Computed properties of Mg14InSb (P-6m2)

This crystal was modelled from Mg14AlBi (P-6m2) by replacing Bi by Sb, then replacing Al by In.

Method
We optimised the atoms and lattice with plane-wave PBE in VASP, keeping the symmetry. For comparison we relaxed it with the machine-learned potential MACE-MPA-0.

Computing times, on virtual CPUs of a shared server
Method | k-points | One run
PBE (VASP) | 6×6×3 | 2.9 min on 1 CPU
r2SCAN+D4 (VASP) | 6×6×3 | 4.6 min on 2 CPUs
MACE-MPA-0 | n/a | under 1 s on 1 CPU
One run is the wall time to compute the 16-atom cell from scratch, at fixed geometry with those k-points, plus any analysis of its bands, orbitals and charges, which differs between methods.

The density of states is a broadened average over interpolated bands, and can be 20% or more from the value at the Fermi level itself. The k-mesh alone can make changes of about 3% in the density of states, so its trend here is hardly resolved.

Properties
Property | PBE | MACE-MPA-0
Formation energy (eV/atom) | −0.047 | −0.046
Volume per atom (Å³) | 22.96 | 22.93
Bulk modulus (GPa) | n/a | 39
Density of states within 0.4 eV of E_F (states/eV per atom) | 0.41 | n/a

It has no band gap in PBE, and the states at the Fermi level are mainly Mg s and Mg p.

Stability
At 0 K, MACE-MPA-0 finds no imaginary vibration in a supercell of 64 atoms.

Structure
The crystal is hexagonal (P-6m2). Its primitive cell in fractional coordinates:
a, b, c = 6.444, 6.444, 10.218 Å; α, β, γ = 90°, 90°, 120°
Mg 0.9993 0.4997 0
Mg 0.9979 0.499 0.5
Mg 0.5003 0.0007 0
Mg 0.501 0.0021 0.5
Mg 0.5003 0.4997 0
Mg 0.501 0.499 0.5
Mg 0.1701 0.8299 0.248
Mg 0.1701 0.8299 0.752
Mg 0.1701 0.3402 0.248
Mg 0.1701 0.3402 0.752
Mg 0.6598 0.8299 0.248
Mg 0.6598 0.8299 0.752
Mg 0.6667 0.3333 0.2485
Mg 0.6667 0.3333 0.7515
In 0 0 0
Sb 0 0 0.5